Relaxed structures: Si5C2Ge3

In Si5C2Ge3, every Si atom was replaced by Sn or Pb. Each began in the structure of Si5C2Ge3, and the atoms and the lattice relaxed within its symmetry.

Si5C2Ge3 (Cm), relaxed in r2SCAN (our DFT code):
{"group": "Cm", "cell": {"a": 11.946, "b": 3.541, "c": 8.741, "beta": 119.63}, "sites": [["C", "2a", 0.3093, 0.5, 0.9767], ["C", "2a", 0.3944, 0, 0.3267], ["Ge", "2a", 0.0011, 0, 0.7381], ["Ge", "2a", 0.1026, 0.5, 0.1521], ["Ge", "2a", 0.2029, 0, 0.5666], ["Si", "2a", 0.074, 0.5, 0.399], ["Si", "2a", 0.2293, 0, 0.8553], ["Si", "2a", 0.3184, 0.5, 0.2013], ["Si", "2a", 0.3948, 0, 0.5464], ["Si", "2a", 0.4733, 0.5, 0.9878]]}

Si5C2Ge3 (Cm), relaxed in PBEsol (our DFT code):
{"group": "Cm", "cell": {"a": 11.947, "b": 3.506, "c": 8.733, "beta": 119.54}, "sites": [["C", "2a", 0.3089, 0.5, 0.9771], ["C", "2a", 0.3934, 0, 0.3244], ["Ge", "2a", 0.002, 0, 0.7379], ["Ge", "2a", 0.1039, 0.5, 0.153], ["Ge", "2a", 0.2041, 0, 0.5697], ["Si", "2a", 0.0727, 0.5, 0.3981], ["Si", "2a", 0.2306, 0, 0.8588], ["Si", "2a", 0.3194, 0.5, 0.202], ["Si", "2a", 0.3933, 0, 0.543], ["Si", "2a", 0.4717, 0.5, 0.9859]]}

Si5C2Ge3 (Cm), relaxed in SOGGA (VASP):
{"group": "Cm", "cell": {"a": 11.925, "b": 3.485, "c": 8.715, "beta": 119.56}, "sites": [["C", "2a", 0.107, 0.5, 0.6765], ["C", "2a", 0.1914, 0, 0.0229], ["Ge", "2a", 0.2954, 0.5, 0.429], ["Ge", "2a", 0.3954, 0, 0.8464], ["Ge", "2a", 0.4977, 0.5, 0.262], ["Si", "2a", 0.0288, 0, 0.0148], ["Si", "2a", 0.1073, 0.5, 0.4581], ["Si", "2a", 0.1804, 0, 0.7978], ["Si", "2a", 0.2691, 0.5, 0.1403], ["Si", "2a", 0.4276, 0, 0.602]]}

Si5C2Ge3 (Cm), relaxed in r2SCAN+rVV10 (our DFT code):
{"group": "Cm", "cell": {"a": 11.928, "b": 3.531, "c": 8.727, "beta": 119.65}, "sites": [["C", "2a", 0.3092, 0.5, 0.9767], ["C", "2a", 0.3942, 0, 0.3263], ["Ge", "2a", 0.0012, 0, 0.7382], ["Ge", "2a", 0.1029, 0.5, 0.1523], ["Ge", "2a", 0.2031, 0, 0.5672], ["Si", "2a", 0.0739, 0.5, 0.3989], ["Si", "2a", 0.2293, 0, 0.8556], ["Si", "2a", 0.3185, 0.5, 0.2013], ["Si", "2a", 0.3946, 0, 0.546], ["Si", "2a", 0.4731, 0.5, 0.9875]]}

Si5C2Ge3 (Cm), relaxed in HSE06 (our DFT code):
{"group": "Cm", "cell": {"a": 11.937, "b": 3.535, "c": 8.735, "beta": 119.62}, "sites": [["C", "2a", 0.1059, 0.5, 0.674], ["C", "2a", 0.1906, 0, 0.0229], ["Ge", "2a", 0.2971, 0.5, 0.4329], ["Ge", "2a", 0.3974, 0, 0.8478], ["Ge", "2a", 0.499, 0.5, 0.2625], ["Si", "2a", 0.027, 0, 0.0124], ["Si", "2a", 0.1053, 0.5, 0.4546], ["Si", "2a", 0.1812, 0, 0.7986], ["Si", "2a", 0.2702, 0.5, 0.1437], ["Si", "2a", 0.4263, 0, 0.6007]]}

Si5C2Ge3 (Cm), relaxed in LDA (CP2K):
{"group": "Cm", "cell": {"a": 11.834, "b": 3.48, "c": 8.654, "beta": 119.55}, "sites": [["C", "2a", 0.3091, 0.5, 0.9768], ["C", "2a", 0.394, 0, 0.3257], ["Ge", "2a", 0.0016, 0, 0.7381], ["Ge", "2a", 0.1033, 0.5, 0.1526], ["Ge", "2a", 0.2035, 0, 0.5683], ["Si", "2a", 0.0734, 0.5, 0.3983], ["Si", "2a", 0.2299, 0, 0.857], ["Si", "2a", 0.3189, 0.5, 0.2018], ["Si", "2a", 0.3938, 0, 0.5447], ["Si", "2a", 0.4725, 0.5, 0.9866]]}

Sn5C2Ge3 (Cm), relaxed in r2SCAN (our DFT code):
{"group": "Cm", "cell": {"a": 13.427, "b": 3.999, "c": 9.839, "beta": 119.63}, "sites": [["C", "2a", 0.3076, 0.5, 0.9718], ["C", "2a", 0.3949, 0, 0.3292], ["Ge", "2a", 0.0007, 0, 0.7382], ["Ge", "2a", 0.1018, 0.5, 0.1518], ["Ge", "2a", 0.2025, 0, 0.5657], ["Sn", "2a", 0.0793, 0.5, 0.4005], ["Sn", "2a", 0.2246, 0, 0.8478], ["Sn", "2a", 0.316, 0.5, 0.2023], ["Sn", "2a", 0.3947, 0, 0.5544], ["Sn", "2a", 0.478, 0.5, 0.9883]]}

Sn5C2Ge3 (Cm), relaxed in PBEsol (our DFT code):
{"group": "Cm", "cell": {"a": 13.391, "b": 3.973, "c": 9.811, "beta": 119.5}, "sites": [["C", "2a", 0.3074, 0.5, 0.972], ["C", "2a", 0.3944, 0, 0.3279], ["Ge", "2a", 0.001, 0, 0.7378], ["Ge", "2a", 0.1028, 0.5, 0.1521], ["Ge", "2a", 0.2029, 0, 0.5676], ["Sn", "2a", 0.0785, 0.5, 0.3999], ["Sn", "2a", 0.2255, 0, 0.8505], ["Sn", "2a", 0.3169, 0.5, 0.2029], ["Sn", "2a", 0.3936, 0, 0.5521], ["Sn", "2a", 0.477, 0.5, 0.9872]]}

Sn5C2Ge3 (Cm), relaxed in HSE06 (our DFT code):
{"group": "Cm", "cell": {"a": 13.395, "b": 3.987, "c": 9.822, "beta": 119.68}, "sites": [["C", "2a", 0.3077, 0.5, 0.9722], ["C", "2a", 0.3948, 0, 0.329], ["Ge", "2a", 0.0005, 0, 0.7381], ["Ge", "2a", 0.1018, 0.5, 0.1519], ["Ge", "2a", 0.2025, 0, 0.5655], ["Sn", "2a", 0.0791, 0.5, 0.4008], ["Sn", "2a", 0.2247, 0, 0.8477], ["Sn", "2a", 0.3161, 0.5, 0.2021], ["Sn", "2a", 0.395, 0, 0.554], ["Sn", "2a", 0.4779, 0.5, 0.9887]]}

Pb5C2Ge3 (Cm), relaxed in PBEsol (our DFT code):
{"group": "Cm", "cell": {"a": 13.969, "b": 4.099, "c": 10.255, "beta": 118.96}, "sites": [["C", "2a", 0.3081, 0.5, 0.9717], ["C", "2a", 0.3959, 0, 0.3307], ["Ge", "2a", 0.0011, 0, 0.7384], ["Ge", "2a", 0.1028, 0.5, 0.1524], ["Ge", "2a", 0.2028, 0, 0.5676], ["Pb", "2a", 0.0788, 0.5, 0.3986], ["Pb", "2a", 0.2241, 0, 0.8486], ["Pb", "2a", 0.3164, 0.5, 0.2028], ["Pb", "2a", 0.3924, 0, 0.5527], ["Pb", "2a", 0.4775, 0.5, 0.9863]]}

Pb5C2Ge3 (Cm), relaxed in SOGGA (VASP):
{"group": "Cm", "cell": {"a": 13.897, "b": 4.074, "c": 10.204, "beta": 118.95}, "sites": [["C", "2a", 0.1043, 0.5, 0.6699], ["C", "2a", 0.1919, 0, 0.0281], ["Ge", "2a", 0.2971, 0.5, 0.4313], ["Ge", "2a", 0.3968, 0, 0.8475], ["Ge", "2a", 0.4989, 0.5, 0.2622], ["Pb", "2a", 0.0226, 0, 0.0143], ["Pb", "2a", 0.1082, 0.5, 0.4481], ["Pb", "2a", 0.1834, 0, 0.797], ["Pb", "2a", 0.2758, 0.5, 0.1505], ["Pb", "2a", 0.421, 0, 0.6013]]}

Pb5C2Ge3 (Cm), relaxed in r2SCAN+rVV10 (our DFT code):
{"group": "Cm", "cell": {"a": 13.94, "b": 4.119, "c": 10.23, "beta": 119.17}, "sites": [["C", "2a", 0.308, 0.5, 0.9712], ["C", "2a", 0.396, 0, 0.331], ["Ge", "2a", 0.0007, 0, 0.7382], ["Ge", "2a", 0.1021, 0.5, 0.1519], ["Ge", "2a", 0.2026, 0, 0.5669], ["Pb", "2a", 0.0799, 0.5, 0.3993], ["Pb", "2a", 0.2235, 0, 0.8475], ["Pb", "2a", 0.3158, 0.5, 0.2029], ["Pb", "2a", 0.393, 0, 0.5544], ["Pb", "2a", 0.4784, 0.5, 0.9869]]}

Pb5C2Ge3 (Cm), relaxed in HSE06 (our DFT code):
{"group": "Cm", "cell": {"a": 13.949, "b": 4.125, "c": 10.235, "beta": 119.15}, "sites": [["C", "2a", 0.308, 0.5, 0.9713], ["C", "2a", 0.3963, 0, 0.3315], ["Ge", "2a", 0.0005, 0, 0.7387], ["Ge", "2a", 0.1018, 0.5, 0.1518], ["Ge", "2a", 0.2025, 0, 0.5657], ["Pb", "2a", 0.0794, 0.5, 0.3993], ["Pb", "2a", 0.2237, 0, 0.8469], ["Pb", "2a", 0.316, 0.5, 0.2027], ["Pb", "2a", 0.3937, 0, 0.5545], ["Pb", "2a", 0.478, 0.5, 0.9876]]}

Pb5C2Ge3 (Cm), relaxed in LDA (CP2K):
{"group": "Cm", "cell": {"a": 13.594, "b": 4.027, "c": 9.972, "beta": 119.22}, "sites": [["C", "2a", 0.3078, 0.5, 0.971], ["C", "2a", 0.396, 0, 0.3315], ["Ge", "2a", 0.0005, 0, 0.7384], ["Ge", "2a", 0.1021, 0.5, 0.1516], ["Ge", "2a", 0.202, 0, 0.5657], ["Pb", "2a", 0.0801, 0.5, 0.3995], ["Pb", "2a", 0.2232, 0, 0.8462], ["Pb", "2a", 0.3155, 0.5, 0.2024], ["Pb", "2a", 0.3938, 0, 0.5558], ["Pb", "2a", 0.479, 0.5, 0.9879]]}
